Relaxed structures: BiAs2S4

In BiAs2S4, one As atom in 8 (site 4 of 4) was replaced by Ge or Te. All runs used one cell of 28 atoms, in which the atoms and the lattice relaxed.

BiAs2S4 (P1), relaxed in r2SCAN (our DFT code):
28
Lattice="-4.836 -7.0822 -0.0684 4.1044 -2.1789 7.2367 -5.2718 5.0623 7.1022" pbc="T T T"
Bi -0.05 -0.018 0.067
S -1.791 -1.995 2.208
As -2.224 -5.513 2.557
As 0.222 -2.504 3.094
As -3.173 -3.334 3.412
S 0.186 0.324 4.407
S -1.249 -7.463 5.137
S -3.519 -0.301 5.104
Bi 0.412 -5.502 5.421
S -2.122 -3.704 5.36
Bi -1.858 1.66 5.387
As -3.446 -7.203 6.24
As -5.716 -0.041 6.207
S -5.71 -2.258 6.406
S 1.396 -2.338 6.508
Bi -3.052 -2.118 7.203
S -8.151 -0.035 7.538
S -1.045 -0.114 7.639
S -1.457 -3.967 8.614
S -3.727 3.194 8.581
S -4.793 -4.095 9.344
S -2.985 -7.055 9.804
As -0.39 -0.53 9.76
S -5.255 0.107 9.771
As -2.779 -4.603 10.229
As -1.339 1.649 10.616
S -2.815 -1.775 11.542
S -0.288 1.279 12.563

BiAs2S4 (P1), relaxed in PBEsol (our DFT code):
28
Lattice="-4.8241 -6.8141 -0.1171 4.2222 -2.1318 7.0092 -5.0937 4.8113 6.6495" pbc="T T T"
Bi -0.108 0.028 0.228
S -1.72 -1.913 2.019
As -2.132 -5.447 2.458
As 0.249 -2.363 3.058
As -3.124 -3.261 3.239
S 0.321 0.324 4.078
S -3.397 -0.365 4.784
S -1.151 -7.244 4.905
Bi -1.783 1.65 5.111
Bi 0.463 -5.228 5.232
S -2.041 -3.651 5.169
As -5.607 -0.073 5.801
As -3.362 -6.951 5.922
S -5.575 -2.305 5.995
S 1.495 -2.37 6.234
Bi -2.956 -2.039 6.998
S -7.988 -0.108 6.998
S -0.918 -0.173 7.237
S -3.417 3.085 8.141
S -1.171 -3.793 8.263
S -4.567 -3.981 8.79
S -4.971 0.03 9.134
S -2.725 -6.848 9.255
As -0.156 -0.7 9.346
As -2.599 -4.431 9.829
As -1.148 1.486 10.127
S -2.526 -1.743 10.849
S -0.065 1.096 12.057

BiAs2S4 (P1), relaxed in r2SCAN+D3(BJ)-ATM (our DFT code):
28
Lattice="-4.7958 -6.9467 -0.0871 4.1403 -2.1653 7.1703 -5.151 4.9336 6.9132" pbc="T T T"
Bi -0.086 -0.007 0.149
S -1.741 -1.962 2.153
As -2.16 -5.474 2.5
As 0.267 -2.46 3.066
As -3.123 -3.316 3.353
S 0.253 0.316 4.285
S -3.43 -0.332 4.987
S -1.182 -7.355 5.072
S -2.075 -3.679 5.297
Bi -1.797 1.661 5.281
Bi 0.451 -5.362 5.366
As -5.609 -0.045 6.028
As -3.362 -7.068 6.113
S -5.636 -2.26 6.268
S 1.407 -2.336 6.44
Bi -2.989 -2.096 7.147
S -8.058 -0.048 7.335
S -1.015 -0.124 7.507
S -3.54 3.118 8.382
S -1.292 -3.905 8.467
S -4.644 -4.051 9.151
S -5.063 0.047 9.508
S -2.816 -6.976 9.593
As -0.267 -0.616 9.585
As -2.637 -4.55 10.064
As -1.23 1.542 10.439
S -2.65 -1.773 11.283
S -0.182 1.179 12.383

BiAs2S4 (P1), relaxed in LDA (CP2K):
28
Lattice="-4.7127 -6.6571 -0.1558 4.2249 -2.11 6.9731 -5.0126 4.7662 6.5677" pbc="T T T"
Bi -0.098 0.045 0.234
S -1.675 -1.838 2.046
As -2.013 -5.432 2.383
As 0.299 -2.267 3.08
As -3.055 -3.283 3.182
S 0.371 0.297 4.016
S -3.342 -0.362 4.653
S -1.079 -7.128 4.778
Bi -1.741 1.674 4.957
Bi 0.521 -5.092 5.082
S -2.016 -3.654 5.14
As -5.49 0.02 5.739
As -3.227 -6.746 5.864
S -5.52 -2.203 6.009
S 1.455 -2.313 6.29
Bi -2.848 -1.955 6.926
S -7.855 0.042 6.905
S -0.88 -0.067 7.186
S -3.275 3.131 8.083
S -1.012 -3.636 8.207
S -4.425 -3.839 8.739
S -4.787 0.096 8.945
S -2.524 -6.671 9.069
As -0.051 -0.776 9.231
As -2.451 -4.267 9.772
As -1.092 1.374 10.03
S -2.379 -1.704 10.709
S -0.053 1.003 11.989

Ge substituting for As (site 4 of 4) in BiAs2S4 (P1), 1 in 8, relaxed in r2SCAN (our DFT code) (doubtful: the result may have an error that comes from the set-up or the analysis):
28
Lattice="-4.9956 -6.9461 0.0319 4.1878 -2.1988 7.2866 -5.2985 4.7753 7.0028" pbc="T T T"
Bi -0.074 -0.011 0.175
S -1.526 -1.763 2.122
As -2.276 -5.317 2.599
As 0.389 -2.144 3.204
Ge -3.212 -2.773 3.501
S 0.312 0.174 4.372
S -3.53 -0.575 5
Bi -1.939 1.412 5.212
S -1.364 -7.351 5.288
Bi 0.267 -5.32 5.304
S -2.036 -3.577 5.353
As -6.038 -0.386 6.217
As -3.475 -7.077 6.336
S -5.827 -2.578 6.294
S 1.502 -2.338 6.609
Bi -3.061 -2.236 7.294
S -8.133 -0.168 7.452
S -1.147 -0.302 7.706
S -3.515 3.2 8.636
S -1.674 -4.145 8.716
S -5.027 -4.259 9.514
S -5.353 -0.242 9.658
As -0.402 -0.863 9.763
S 1.839 -0.229 9.85
As -2.997 -4.681 10.393
As -1.347 1.281 10.69
S -2.928 -2.069 11.538
S -0.289 0.926 12.647

Ge substituting for As (site 4 of 4) in BiAs2S4 (P1), 1 in 8, relaxed in PBEsol (our DFT code) (doubtful: the result may have an error that comes from the set-up or the analysis):
28
Lattice="-4.9924 -6.8343 0.0513 4.1811 -2.1825 6.9585 -5.1374 4.5634 6.5466" pbc="T T T"
Bi -0.145 0.029 0.334
S -1.662 -1.869 1.885
As -2.264 -5.36 2.603
As 0.2 -2.316 3.067
Ge -3.361 -2.872 3.303
S 0.287 0.23 4.055
S -3.451 -0.608 4.739
S -1.351 -7.265 5.056
S -2.026 -3.624 5.109
Bi -1.869 1.447 5.133
Bi 0.255 -5.238 5.376
S -5.55 -2.686 5.616
As -5.757 -0.443 5.747
As -3.525 -7.026 6.035
S 1.533 -2.435 6.141
S -7.989 -0.473 6.983
Bi -2.959 -2.276 7.064
S -0.996 -0.439 7.214
S -3.442 2.825 8.07
S -1.412 -4.117 8.391
S -4.883 -4.211 8.78
S -5.163 -0.312 9.164
As -0.276 -0.878 9.349
S -3.027 -7.054 9.415
As -2.969 -4.616 9.947
As -1.268 1.336 10.044
S -2.732 -1.993 10.818
S -0.126 0.922 11.945

Ge substituting for As (site 4 of 4) in BiAs2S4 (P1), 1 in 8, relaxed in r2SCAN+D3(BJ)-ATM (our DFT code):
28
Lattice="-4.7855 -6.8115 -0.0384 4.1422 -2.1766 7.255 -5.1678 4.8198 6.9585" pbc="T T T"
Bi -0.072 0.007 0.196
S -1.6 -1.753 2.147
As -2.141 -5.346 2.477
As 0.328 -2.154 3.2
Ge -3.176 -3.024 3.394
S 0.284 0.193 4.341
S -3.452 -0.464 5.002
S -1.2 -7.258 5.164
Bi 0.389 -5.198 5.229
Bi -1.874 1.565 5.219
S -1.987 -3.585 5.309
As -5.664 -0.163 6.061
As -3.291 -6.924 6.225
S -5.672 -2.366 6.304
S 1.413 -2.308 6.608
Bi -2.918 -2.175 7.259
S -7.995 0.006 7.378
S -1.111 -0.164 7.674
S -1.349 -3.961 8.626
S -3.426 3.236 8.591
S -4.712 -4.06 9.386
S -5.086 -0.077 9.516
As -0.288 -0.8 9.687
S -2.825 -6.957 9.756
As -2.688 -4.494 10.289
As -1.254 1.324 10.606
S -2.667 -1.887 11.372
S -0.221 0.993 12.575

Ge substituting for As (site 4 of 4) in BiAs2S4 (P1), 1 in 8, relaxed in HSE06 (our DFT code):
28
Lattice="-5.1286 -7.0236 0.0829 4.1773 -2.1893 7.2416 -5.3958 4.7458 7.0204" pbc="T T T"
Bi -0.066 -0.041 0.165
S -1.515 -1.778 2.114
As -2.377 -5.362 2.65
As 0.374 -2.128 3.232
Ge -3.257 -2.698 3.502
S 0.279 0.129 4.363
S -3.587 -0.578 4.987
Bi -1.983 1.361 5.195
S -1.518 -7.411 5.317
Bi 0.14 -5.418 5.329
S -2.091 -3.554 5.347
S -5.88 -2.657 6.231
As -6.222 -0.486 6.276
As -3.626 -7.189 6.369
S 1.534 -2.369 6.541
Bi -3.16 -2.244 7.261
S -8.26 -0.339 7.489
S -1.158 -0.371 7.664
S -1.941 -4.216 8.731
S -3.63 3.188 8.684
S -5.27 -4.332 9.545
S -5.569 -0.343 9.739
As -0.505 -0.838 9.758
S 1.714 -0.21 9.834
As -3.252 -4.743 10.416
As -1.439 1.305 10.677
S -3.144 -2.15 11.579
S -0.343 0.94 12.608

Ge substituting for As (site 4 of 4) in BiAs2S4 (P1), 1 in 8, relaxed in LDA (CP2K):
28
Lattice="-4.6839 -6.5408 -0.115 4.2088 -2.1206 7.0488 -5.0112 4.6741 6.6145" pbc="T T T"
Bi -0.126 0.083 0.232
S -1.504 -1.709 2.013
As -2.018 -5.28 2.38
Ge -3.165 -2.895 3.205
As 0.388 -2.1 3.161
S 0.39 0.242 4.129
S -3.351 -0.503 4.614
S -1.113 -7.021 4.868
Bi 0.472 -4.946 5.032
Bi -1.787 1.563 4.983
S -1.981 -3.594 5.085
S -4.308 2.972 5.119
As -5.503 -0.098 5.772
As -3.171 -6.561 6.008
S -5.527 -2.325 6.003
S 1.418 -2.241 6.494
Bi -2.769 -2.05 7.008
S -7.751 0.12 6.952
S -0.967 -0.067 7.36
S -3.15 3.239 8.242
S -1.051 -3.721 8.323
S -4.467 -3.847 8.943
S -4.791 -0.026 8.958
S -2.487 -6.653 9.245
As -0.016 -0.962 9.307
As -2.485 -4.25 9.96
As -1.095 1.144 10.16
S -2.385 -1.764 10.818

Te substituting for As (site 4 of 4) in BiAs2S4 (P1), 1 in 8, spin-polarized, relaxed in r2SCAN (our DFT code):
28
Lattice="-5.0509 -7.2375 -0.0606 4.1839 -2.1584 7.1963 -5.2927 5.0131 7.0187" pbc="T T T"
Bi -0.08 -0.169 0.093
S -1.586 -1.713 1.761
As -2.305 -5.476 2.557
As 0.176 -2.191 3.041
Te -3.453 -3.204 3.504
S 0.303 0.297 4.259
S -1.315 -7.498 4.963
S -3.434 -0.432 5.19
Bi 0.22 -5.439 5.283
Bi -1.745 1.417 5.499
S -2.592 -3.978 5.621
As -3.406 -7.385 6.023
S 1.623 -2.378 6.159
As -6.165 -0.094 6.307
S -5.891 -2.298 6.388
Bi -3.292 -2.088 7.294
S -8.251 -0.038 7.436
S -0.976 -0.401 7.568
S -1.615 -4.246 8.566
S -3.549 3.317 8.633
S -4.951 -4.424 9.269
S -5.398 0.133 9.644
As -0.301 -0.684 9.702
S 1.919 -0.126 9.804
As -2.947 -4.955 10.148
As -1.27 1.478 10.557
S -3.015 -1.827 11.499
S -0.191 1.124 12.497

Te substituting for As (site 4 of 4) in BiAs2S4 (P1), 1 in 8, spin-polarized, relaxed in PBEsol (our DFT code):
28
Lattice="-4.9345 -6.9242 -0.0559 4.1997 -2.1462 6.9864 -5.097 4.7435 6.6162" pbc="T T T"
Bi -0.108 -0.04 0.201
S -1.63 -1.709 1.729
As -2.194 -5.475 2.465
As 0.151 -2.193 3.017
Te -3.388 -3.233 3.403
S 0.33 0.278 4.035
S -3.379 -0.479 4.932
Bi 0.314 -5.211 5.196
Bi -1.747 1.484 5.23
S -2.41 -3.971 5.504
As -3.345 -7.125 5.857
S 1.634 -2.453 5.949
As -5.843 -0.121 5.891
S -5.671 -2.354 6.057
S -8.046 -0.143 6.97
Bi -3.125 -2.066 7.148
S -0.85 -0.436 7.193
S -3.35 3.096 8.182
S -1.263 -4.035 8.308
S -4.653 -4.257 8.732
S -5.087 0.008 9.093
S -2.842 -7.105 9.349
As -0.164 -0.801 9.342
As -2.725 -4.711 9.831
As -1.145 1.402 10.074
S -2.668 -1.82 10.858
S -6.323 -2.524 11.386
S -0.003 1.022 11.975

Te substituting for As (site 4 of 4) in BiAs2S4 (P1), 1 in 8, spin-polarized, relaxed in r2SCAN+D3(BJ)-ATM (our DFT code):
28
Lattice="-4.966 -7.0785 -0.0653 4.191 -2.1599 7.1455 -5.1621 4.8799 6.8471" pbc="T T T"
Bi -0.093 -0.117 0.151
S -1.578 -1.702 1.789
As -2.223 -5.467 2.488
As 0.205 -2.189 3.04
Te -3.405 -3.243 3.47
S 0.337 0.269 4.196
S -1.237 -7.388 4.921
S -3.369 -0.451 5.092
Bi 0.286 -5.316 5.235
Bi -1.724 1.449 5.384
S -2.481 -3.959 5.576
As -3.327 -7.241 5.98
As -5.99 -0.102 6.119
S 1.612 -2.393 6.168
S -5.776 -2.312 6.267
Bi -3.194 -2.073 7.245
S -8.109 -0.046 7.242
S -0.926 -0.394 7.447
S -3.399 3.2 8.438
S -1.418 -4.142 8.461
S -4.775 -4.35 9.084
S -5.187 0.057 9.401
As -0.194 -0.762 9.551
S 2.032 -0.171 9.649
As -2.786 -4.85 10.014
As -1.175 1.388 10.389
S -2.809 -1.838 11.253
S -0.088 1.046 12.32
